Computed properties of Sr2MnO3 (Immm)

Sr2MnO3 was derived from Sr2PdO3 (Immm) by replacing Pd by Mn.

Method
We optimised the atoms and lattice with plane-wave PBE in VASP, keeping the symmetry. For comparison we relaxed it with the machine-learned potential SevenNet-0.

Computing times, on virtual CPUs of a shared server
Method | k-points | One run
PBE (VASP) | 11×11×11 | 5.8 min on 2 CPUs
r2SCAN (VASP) | 11×11×11 | 8.6 min on 8 CPUs
SevenNet-0 | n/a | under 1 s on 1 CPU
One run is the wall time to compute the 6-atom cell from scratch, at fixed geometry with those k-points, plus any analysis of its bands, orbitals and charges, which differs between methods.

The density of states is a broadened average over interpolated bands, and can be 20% or more from the value at the Fermi level itself. PBE often misses the gap of magnetic compounds like this one. The formation energy's elemental references include antiferromagnetic fcc Mn. Bulk Sr2MnO3 was computed with parallel spins. At its relaxed geometry under PBE, the lower of two antiparallel starts ends within 15 meV per magnetic atom, so the true order is left open.

Structure
The crystal is orthorhombic (Immm). Its primitive cell in fractional coordinates:
a, b, c = 3.628, 3.916, 6.91 Å; α, β, γ = 106.46°, 74.78°, 90°
O 0.8458 0.1542 0.3084
O 0.1542 0.8458 0.6916
O 0 0.5 0
Sr 0.6468 0.3532 0.7063
Sr 0.3532 0.6468 0.2937
Mn 0 0 0

Properties
Property | PBE | SevenNet-0
Formation energy (eV/atom) | −2.377 | n/a
Spin moment per atom (μB) | 0.58 | n/a
Volume per atom (Å³) | 15.09 | 15.69
Bulk modulus (GPa) | n/a | 76
Density of states at E_F (states/eV per atom) | 0.16 | n/a

It has no band gap in PBE, and the states at the Fermi level are mainly Mn d.

Stability
At 0 K, SevenNet-0 finds no imaginary vibration in a supercell of 24 atoms.